Relaxed structures: LiO4I

Sheets with different numbers of (001) layers were taken from layered LiO4I, stacked as in the bulk. Each sheet stands free in vacuum, and its atoms and in-plane lattice relaxed.

A sheet of LiO4I (I41/a), 1 layer, relaxed in PBE+D3(BJ) (VASP):
6
Lattice="4.5577 0 0 0 4.5577 0 0 0 14.8184" pbc="T T F"
O 3.506 1.052 6.399
O 1.052 3.506 6.399
I 0 0 7.409
Li 2.279 2.279 7.409
O 1.052 1.052 8.419
O 3.506 3.506 8.419

A sheet of LiO4I (I41/a), 2 layers, relaxed in PBE+D3(BJ) (VASP):
12
Lattice="4.9276 0.1443 0 0.1471 4.68 0 0 0 17.8008" pbc="T T F"
O 3.754 1.103 6.407
O 1.32 3.721 6.407
I 0 0 7.36
Li 2.537 2.412 7.691
O 0.975 1.218 8.288
O 4.1 3.606 8.288
O 3.439 1.291 9.513
O 1.636 3.534 9.513
Li 0.074 2.34 10.11
I 2.464 0.072 10.441
O 1.29 1.031 11.394
O 3.784 3.793 11.394

A sheet of LiO4I (I41/a), 4 layers, relaxed in PBE+D3(BJ) (VASP):
24
Lattice="4.8218 0.0675 0 0.0676 4.9672 0 0 0 23.7656" pbc="T T F"
O 3.76 1.166 6.295
O 1.129 3.868 6.295
I 0 0 7.22
Li 2.445 2.517 7.952
O 1.072 1.076 8.224
O 3.818 3.959 8.224
O 3.363 1.407 9.482
O 1.526 3.628 9.482
I 2.411 0.034 10.194
Li 0.034 2.484 10.952
O 1.197 0.862 11.228
O 3.693 4.172 11.228
O 3.659 1.689 12.537
O 1.23 3.346 12.537
Li 0 0 12.813
I 2.445 2.517 13.572
O 1.492 1.144 14.283
O 3.397 3.891 14.283
O 3.784 1.475 15.542
O 1.106 3.559 15.542
Li 2.411 0.034 15.813
I 0.034 2.484 16.545
O 1.095 1.385 17.47
O 3.794 3.65 17.47
